Relaxed structures: Ta6Al7

In Ta6Al7, a fraction x of the Ta atoms was replaced by Nb. Every composition used one cell of 13 atoms with 6 of these sites, and the atoms and the lattice relaxed.

Ta4Nb2Al7 (R3m), relaxed in PBEsol (GPAW):
{"group": "R3m", "cell": {"a": 5.118, "c": 27.506}, "sites": [["Al", "3a", 0, 0, 0], ["Al", "9b", 0.0043, 0.5022, 0.4116], ["Al", "9b", 0.1689, 0.3379, 0.9216], ["Nb", "3a", 0, 0, 0.1657], ["Nb", "3a", 0, 0, 0.6479], ["Ta", "3a", 0, 0, 0.3524], ["Ta", "3a", 0, 0, 0.4537], ["Ta", "3a", 0, 0, 0.5461], ["Ta", "3a", 0, 0, 0.8344]]}

Ta2Nb4Al7 (R-3m), relaxed in PBEsol (GPAW):
{"group": "R-3m", "cell": {"a": 5.132, "c": 27.457}, "sites": [["Al", "3a", 0, 0, 0], ["Al", "18h", 0.0045, 0.5023, 0.4118], ["Nb", "6c", 0, 0, 0.1656], ["Nb", "6c", 0, 0, 0.3524], ["Ta", "6c", 0, 0, 0.4538]]}

TaNb5Al7 (R3m), relaxed in PBEsol (GPAW):
{"group": "R3m", "cell": {"a": 5.138, "c": 27.376}, "sites": [["Al", "3a", 0, 0, 0.9999], ["Al", "9b", 0.0047, 0.5023, 0.4118], ["Al", "9b", 0.169, 0.338, 0.9214], ["Nb", "3a", 0, 0, 0.1656], ["Nb", "3a", 0, 0, 0.3523], ["Nb", "3a", 0, 0, 0.5462], ["Nb", "3a", 0, 0, 0.6476], ["Nb", "3a", 0, 0, 0.834], ["Ta", "3a", 0, 0, 0.4548]]}

Nb6Al7 (R-3m), relaxed in PBEsol (GPAW):
{"group": "R-3m", "cell": {"a": 5.144, "c": 27.29}, "sites": [["Al", "3a", 0, 0, 0], ["Al", "18h", 0.0049, 0.5024, 0.412], ["Nb", "6c", 0, 0, 0.166], ["Nb", "6c", 0, 0, 0.352], ["Nb", "6c", 0, 0, 0.4552]]}
